Relaxed structures: Bi3TeSe3

Films of Bi3TeSe3 with (010) faces were cut to different thicknesses. Each has the bulk's composition, and bare surfaces. Indices refer to the conventional cell of the ordered crystal (P21/m). The in-plane lattice was held at the bulk's, and all atoms relaxed.

The (010) surface of Bi3TeSe3 (P21/m), 4.0 Å film, relaxed in r2SCAN:
14
Lattice="12.0024 0.0364 0 -0.1987 9.3564 0 0 0 15.0214" pbc="T T F"
Se 1.321 8.346 6.174
Bi 4.668 3.396 6.64
Se 7.434 3.938 6.67
Te 1.357 3.442 6.824
Bi 9.919 8.616 6.835
Se 7.237 8.153 6.855
Bi 10.342 3.011 7.026
Bi 1.462 6.382 7.996
Bi 1.885 0.777 8.187
Se 4.567 1.24 8.167
Te 10.447 5.951 8.197
Se 4.37 5.454 8.351
Bi 7.135 5.997 8.381
Se 10.483 1.046 8.848

The (010) surface of Bi3TeSe3 (P21/m), 4.0 Å film, relaxed in PBEsol:
14
Lattice="11.9283 -0.0008 0 -0.2263 9.3139 0 0 0 15.0214" pbc="T T F"
Se 1.199 8.287 6.133
Bi 4.591 3.368 6.656
Se 7.391 3.887 6.658
Te 1.335 3.461 6.834
Se 7.201 8.127 6.895
Bi 9.899 8.554 6.872
Bi 10.24 2.96 7.042
Bi 1.462 6.353 7.979
Bi 1.803 0.76 8.149
Se 4.501 1.186 8.126
Te 10.367 5.852 8.188
Se 4.311 5.426 8.364
Bi 7.111 5.945 8.365
Se 10.503 1.026 8.888

The (010) surface of Bi3TeSe3 (P21/m), 6.1 Å film, relaxed in r2SCAN:
21
Lattice="12.0024 0.0364 0 -0.1987 9.3564 0 0 0 17.0429" pbc="T T F"
Te 1.456 3.431 6.319
Se 7.411 8.063 6.416
Bi 9.958 8.26 6.357
Se 7.499 3.981 6.498
Bi 4.252 3.386 6.615
Se 1.655 8.254 6.564
Bi 9.983 3.369 7
Se 10.566 0.593 8.521
Bi 1.605 0.89 8.521
Se 4.511 1.423 8.521
Se 4.498 5.47 8.521
Bi 7.334 6.013 8.521
Te 10.504 6.107 8.521
Bi 1.625 6.43 8.521
Bi 9.983 3.369 10.043
Bi 4.252 3.386 10.428
Se 7.499 3.981 10.544
Se 1.655 8.254 10.479
Se 7.411 8.063 10.627
Te 1.456 3.431 10.724
Bi 9.958 8.26 10.685

The (010) surface of Bi3TeSe3 (P21/m), 6.1 Å film, relaxed in PBEsol:
21
Lattice="11.9283 -0.0008 0 -0.2263 9.3139 0 0 0 17.0429" pbc="T T F"
Te 1.376 3.652 6.44
Se 7.462 7.804 6.378
Bi 10.038 8.086 6.374
Se 7.411 3.824 6.503
Se 1.469 8.31 6.568
Bi 4.218 3.471 6.666
Bi 9.909 3.21 7.001
Se 10.403 0.549 8.521
Bi 1.474 0.984 8.521
Se 4.385 1.462 8.521
Se 4.503 5.551 8.521
Bi 7.365 5.912 8.521
Te 10.488 5.969 8.521
Bi 1.594 6.41 8.521
Bi 9.909 3.21 10.042
Bi 4.218 3.471 10.377
Se 7.411 3.824 10.54
Se 1.469 8.31 10.475
Te 1.376 3.652 10.603
Se 7.462 7.804 10.664
Bi 10.038 8.086 10.669

The (010) surface of Bi3TeSe3 (P21/m), 8.1 Å film, relaxed in r2SCAN:
28
Lattice="12.0024 0.0364 0 -0.1987 9.3564 0 0 0 19.0643" pbc="T T F"
Te 1.118 3.469 6.058
Se 1.144 8.252 6.331
Bi 4.699 3.62 6.452
Se 7.411 3.995 6.464
Bi 10.054 2.721 6.591
Se 7.342 8.301 6.702
Bi 9.992 8.855 6.67
Bi 1.361 6.069 7.864
Bi 1.705 1.357 8.107
Se 4.469 1.499 8.105
Se 4.292 5.619 8.164
Bi 7.309 6.163 8.321
Te 10.323 5.906 8.647
Se 10.46 1.244 8.803
Se 1.343 8.149 10.261
Te 1.481 3.487 10.417
Bi 4.494 3.229 10.743
Se 7.511 3.774 10.9
Se 7.334 7.894 10.959
Bi 10.099 8.036 10.957
Bi 10.443 3.323 11.201
Bi 1.812 0.538 12.394
Se 4.462 1.092 12.362
Bi 1.75 6.672 12.473
Se 4.393 5.398 12.6
Bi 7.105 5.773 12.612
Se 10.66 1.141 12.733
Te 10.686 5.924 13.006

The (010) surface of Bi3TeSe3 (P21/m), 8.1 Å film, relaxed in PBEsol:
28
Lattice="11.9283 -0.0008 0 -0.2263 9.3139 0 0 0 19.0643" pbc="T T F"
Te 1.15 3.38 6.132
Se 7.372 3.854 6.498
Se 1.056 8.259 6.466
Bi 10.007 2.663 6.642
Bi 4.638 3.476 6.562
Se 7.316 8.147 6.677
Bi 9.954 8.742 6.795
Bi 1.334 5.939 7.95
Bi 1.637 1.283 8.213
Se 4.281 5.516 8.248
Se 4.426 1.423 8.28
Bi 7.243 6.036 8.335
Te 10.269 5.716 8.621
Se 10.421 1.269 8.902
Se 1.281 8.044 10.162
Te 1.433 3.597 10.443
Bi 4.459 3.277 10.729
Se 7.421 3.797 10.816
Se 7.276 7.89 10.784
Bi 10.065 8.03 10.851
Bi 10.368 3.374 11.114
Bi 1.748 0.571 12.27
Se 4.386 1.166 12.388
Bi 1.695 6.65 12.423
Bi 7.064 5.838 12.503
Se 10.646 1.054 12.598
Se 4.33 5.459 12.566
Te 10.552 5.933 12.932

The (010) surface of Bi3TeSe3 (P21/m), 10.1 Å film, relaxed in r2SCAN:
35
Lattice="12.0024 0.0364 0 -0.1987 9.3564 0 0 0 21.0858" pbc="T T F"
Te 1.184 3.071 6.155
Bi 10.234 2.61 6.352
Se 7.377 3.92 6.387
Se 7.435 8.301 6.428
Bi 10.021 8.837 6.375
Bi 4.769 3.527 6.589
Se 1.423 8.232 6.573
Bi 1.675 1.06 8.276
Se 4.384 5.609 8.324
Te 10.358 5.782 8.322
Bi 1.508 6.102 8.286
Bi 7.305 6.204 8.251
Se 4.534 1.505 8.433
Se 10.519 1.096 8.632
Te 1.388 3.535 10.543
Bi 4.387 3.452 10.543
Bi 9.977 3.707 10.543
Se 7.347 4.019 10.543
Se 1.492 7.775 10.543
Bi 10.174 7.908 10.543
Se 7.482 8.06 10.543
Se 10.519 1.096 12.453
Se 4.534 1.505 12.653
Bi 1.675 1.06 12.81
Se 4.384 5.609 12.762
Te 10.358 5.782 12.764
Bi 1.508 6.102 12.8
Bi 7.305 6.204 12.835
Bi 4.769 3.527 14.496
Se 1.423 8.232 14.512
Bi 10.234 2.61 14.733
Se 7.377 3.92 14.699
Se 7.435 8.301 14.658
Bi 10.021 8.837 14.711
Te 1.184 3.071 14.931

The (010) surface of Bi3TeSe3 (P21/m), 10.1 Å film, relaxed in PBEsol:
35
Lattice="11.9283 -0.0008 0 -0.2263 9.3139 0 0 0 21.0858" pbc="T T F"
Te 1.207 3.265 6.387
Bi 10.109 2.623 6.501
Se 7.392 3.764 6.477
Se 7.39 8.146 6.496
Bi 9.955 8.772 6.528
Bi 4.708 3.342 6.643
Se 1.253 8.281 6.621
Se 4.346 5.52 8.228
Te 10.293 5.73 8.308
Bi 1.456 6.054 8.272
Bi 7.246 6.059 8.337
Bi 1.611 1.078 8.419
Se 4.487 1.445 8.579
Se 10.448 1.128 8.773
Bi 4.437 3.511 10.543
Te 1.341 3.644 10.543
Bi 10.054 3.653 10.543
Se 7.31 3.909 10.543
Bi 10.165 7.817 10.543
Se 1.36 7.858 10.543
Se 7.423 7.936 10.543
Se 10.448 1.128 12.313
Se 4.487 1.445 12.506
Bi 1.611 1.078 12.667
Bi 7.246 6.059 12.749
Te 10.293 5.73 12.777
Bi 1.456 6.054 12.814
Se 4.346 5.52 12.857
Bi 4.708 3.342 14.443
Se 1.253 8.281 14.465
Bi 10.109 2.623 14.585
Se 7.392 3.764 14.608
Se 7.39 8.146 14.59
Bi 9.955 8.772 14.557
Te 1.207 3.265 14.699
